Relaxed structures: Ta3Ir5

One point defect at a time was put into Ta3Ir5: Ir-on-Ta antisite (next to 10 Ir and 2 Ta); Ir vacancy (site 2 of 3); Ir vacancy (site 3 of 3). The perfect cell has 32 atoms. Its lattice was held, and the atoms relaxed.

A neutral Ir-on-Ta antisite (next to 10 Ir and 2 Ta) in Ta3Ir5 (Cmmm), 32-atom cell, relaxed in r2SCAN:
{"group": "Fmm2", "cell": {"a": 7.931, "b": 15.454, "c": 16.126}, "sites": [["Ir", "4a", 0, 0, 0.1289], ["Ir", "8b", 0.25, 0.25, 0.2511], ["Ir", "8c", 0, 0.1158, 0.7496], ["Ir", "8c", 0, 0.1248, 0.2525], ["Ir", "8c", 0, 0.125, 0.0045], ["Ir", "8c", 0, 0.1301, 0.4984], ["Ir", "8d", 0.2466, 0, 0.4969], ["Ir", "16e", 0.2499, 0.1249, 0.1234], ["Ir", "16e", 0.25, 0.1246, 0.3746], ["Ta", "4a", 0, 0, 0.3885], ["Ta", "4a", 0, 0, 0.6113], ["Ta", "4a", 0, 0, 0.8839], ["Ta", "8b", 0.25, 0.25, 0.0004], ["Ta", "8c", 0, 0.2462, 0.636], ["Ta", "8c", 0, 0.2465, 0.8647], ["Ta", "8d", 0.2341, 0, 0.2436]]}

A neutral Ir-on-Ta antisite (next to 10 Ir and 2 Ta) in Ta3Ir5 (Cmmm), 32-atom cell, relaxed in PBEsol:
{"group": "Fmm2", "cell": {"a": 7.888, "b": 15.442, "c": 15.995}, "sites": [["Ir", "4a", 0, 0, 0.3713], ["Ir", "8b", 0.25, 0.25, 0.2491], ["Ir", "8c", 0, 0.1176, 0.7503], ["Ir", "8c", 0, 0.124, 0.4956], ["Ir", "8c", 0, 0.125, 0.248], ["Ir", "8c", 0, 0.1287, 0.0013], ["Ir", "8d", 0.2469, 0, 0.0031], ["Ir", "16e", 0.2494, 0.1246, 0.3764], ["Ir", "16e", 0.2499, 0.1244, 0.6255], ["Ta", "4a", 0, 0, 0.1131], ["Ta", "4a", 0, 0, 0.6171], ["Ta", "4a", 0, 0, 0.8872], ["Ta", "8b", 0.25, 0.25, 0.4994], ["Ta", "8c", 0, 0.2466, 0.8656], ["Ta", "8c", 0, 0.2471, 0.6334], ["Ta", "8d", 0.2358, 0, 0.2559]]}

A neutral Ir vacancy (site 2 of 3) in Ta3Ir5 (Cmmm), 32-atom cell, relaxed in r2SCAN:
{"group": "C2/m", "cell": {"a": 15.454, "b": 7.931, "c": 11.168, "beta": 133.78}, "sites": [["Ir", "2a", 0, 0, 0], ["Ir", "2b", 0, 0.5, 0], ["Ir", "2d", 0, 0.5, 0.5], ["Ir", "4i", 0.2457, 0, 0.4979], ["Ir", "4i", 0.2472, 0.5, 0.9995], ["Ir", "4i", 0.2496, 0.5, 0.2471], ["Ir", "4i", 0.2499, 0, 0.25], ["Ir", "8j", 0.1184, 0.2524, 0.7523], ["Ir", "8j", 0.1216, 0.2489, 0.2514], ["Ta", "4i", 0.0059, 0, 0.7491], ["Ta", "4i", 0.0064, 0.5, 0.2554], ["Ta", "8j", 0.1337, 0.245, 0.5256], ["Ta", "8j", 0.1366, 0.248, 0.0246]]}

A neutral Ir vacancy (site 2 of 3) in Ta3Ir5 (Cmmm), 32-atom cell, relaxed in PBEsol:
{"group": "C2/m", "cell": {"a": 15.442, "b": 7.888, "c": 11.117, "beta": 133.99}, "sites": [["Ir", "2b", 0, 0.5, 0], ["Ir", "2c", 0, 0, 0.5], ["Ir", "2d", 0, 0.5, 0.5], ["Ir", "4i", 0.2469, 0.5, 0.4991], ["Ir", "4i", 0.2469, 0, 0.9981], ["Ir", "4i", 0.249, 0.5, 0.7469], ["Ir", "4i", 0.25, 0, 0.7505], ["Ir", "8j", 0.1204, 0.2521, 0.2526], ["Ir", "8j", 0.1227, 0.2489, 0.7517], ["Ta", "4i", 0.0059, 0.5, 0.7554], ["Ta", "4i", 0.0061, 0, 0.2492], ["Ta", "8j", 0.132, 0.2446, 0.022], ["Ta", "8j", 0.1346, 0.2479, 0.5211]]}

A neutral Ir vacancy (site 3 of 3) in Ta3Ir5 (Cmmm), 32-atom cell, relaxed in r2SCAN:
{"group": "Fmm2", "cell": {"a": 7.931, "b": 16.126, "c": 15.454}, "sites": [["Ir", "4a", 0, 0, 0.1326], ["Ir", "4a", 0, 0, 0.3745], ["Ir", "4a", 0, 0, 0.643], ["Ir", "8b", 0.25, 0.25, 0.2488], ["Ir", "8c", 0, 0.247, 0.8798], ["Ir", "8c", 0, 0.2497, 0.6189], ["Ir", "8d", 0.2488, 0, 0.501], ["Ir", "16e", 0.2455, 0.1262, 0.3727], ["Ir", "16e", 0.2473, 0.1248, 0.1233], ["Ta", "8b", 0.25, 0.25, 0.0012], ["Ta", "8c", 0, 0.1067, 0.9907], ["Ta", "8c", 0, 0.114, 0.5019], ["Ta", "8c", 0, 0.1364, 0.2477], ["Ta", "8c", 0, 0.1375, 0.7492], ["Ta", "8d", 0.2493, 0, 0.7579]]}

A neutral Ir vacancy (site 3 of 3) in Ta3Ir5 (Cmmm), 32-atom cell, relaxed in PBEsol:
{"group": "Fmm2", "cell": {"a": 7.888, "b": 15.995, "c": 15.442}, "sites": [["Ir", "4a", 0, 0, 0.1254], ["Ir", "4a", 0, 0, 0.3694], ["Ir", "4a", 0, 0, 0.863], ["Ir", "8b", 0.25, 0.25, 0.2509], ["Ir", "8c", 0, 0.2476, 0.6216], ["Ir", "8c", 0, 0.2495, 0.3798], ["Ir", "8d", 0.2484, 0, 0.9993], ["Ir", "16e", 0.2462, 0.1264, 0.1264], ["Ir", "16e", 0.2479, 0.1246, 0.376], ["Ta", "8b", 0.25, 0.25, 0.4985], ["Ta", "8c", 0, 0.1087, 0.5086], ["Ta", "8c", 0, 0.1156, 0.9982], ["Ta", "8c", 0, 0.1336, 0.2519], ["Ta", "8c", 0, 0.1362, 0.7513], ["Ta", "8d", 0.2454, 0, 0.742]]}
